Relaxed structures: WMoO6

Biaxial strain was applied to WMoO6 in the (110) plane. Positive strain is tensile. The atoms and the rest of the lattice relaxed, so that the only stress is the imposed one.

WMoO6 (P4/nmm), -0.5% biaxial strain in the (110) plane, relaxed in PBEsol:
{"group": "Cmme", "cell": {"a": 7.44, "b": 7.486, "c": 7.938}, "sites": [["Mo", "4g", 0, 0.25, 0.2125], ["O", "4g", 0, 0.25, 0.4943], ["O", "4g", 0, 0.25, 0.9953], ["O", "8m", 0, 0.0017, 0.7516], ["O", "8n", 0.2478, 0.25, 0.2488], ["W", "4g", 0, 0.25, 0.7133]]}

WMoO6 (P4/nmm), +0.5% biaxial strain in the (110) plane, relaxed in PBEsol:
{"group": "Cmme", "cell": {"a": 7.477, "b": 7.515, "c": 8.018}, "sites": [["Mo", "4g", 0, 0.25, 0.7874], ["O", "4g", 0, 0.25, 0.0018], ["O", "4g", 0, 0.25, 0.5032], ["O", "8m", 0, 0.0015, 0.7515], ["O", "8n", 0.249, 0.25, 0.2484], ["W", "4g", 0, 0.25, 0.2866]]}

WMoO6 (P4/nmm), +1% biaxial strain in the (110) plane, relaxed in PBEsol:
{"group": "Cmme", "cell": {"a": 7.466, "b": 7.552, "c": 8.058}, "sites": [["Mo", "4g", 0, 0.25, 0.7872], ["O", "4g", 0, 0.25, 0.0007], ["O", "4g", 0, 0.25, 0.5019], ["O", "8m", 0, 0.0024, 0.2483], ["O", "8n", 0.2474, 0.25, 0.751], ["W", "4g", 0, 0.25, 0.2864]]}

WMoO6 (P4/nmm), +1% biaxial strain in the (110) plane, other dimensions held, relaxed in PBEsol:
{"group": "Cmme", "cell": {"a": 7.478, "b": 7.552, "c": 8.058}, "sites": [["Mo", "4g", 0, 0.25, 0.787], ["O", "4g", 0, 0.25, 0.0005], ["O", "4g", 0, 0.25, 0.5017], ["O", "8m", 0, 0.0024, 0.2482], ["O", "8n", 0.2474, 0.25, 0.751], ["W", "4g", 0, 0.25, 0.2862]]}
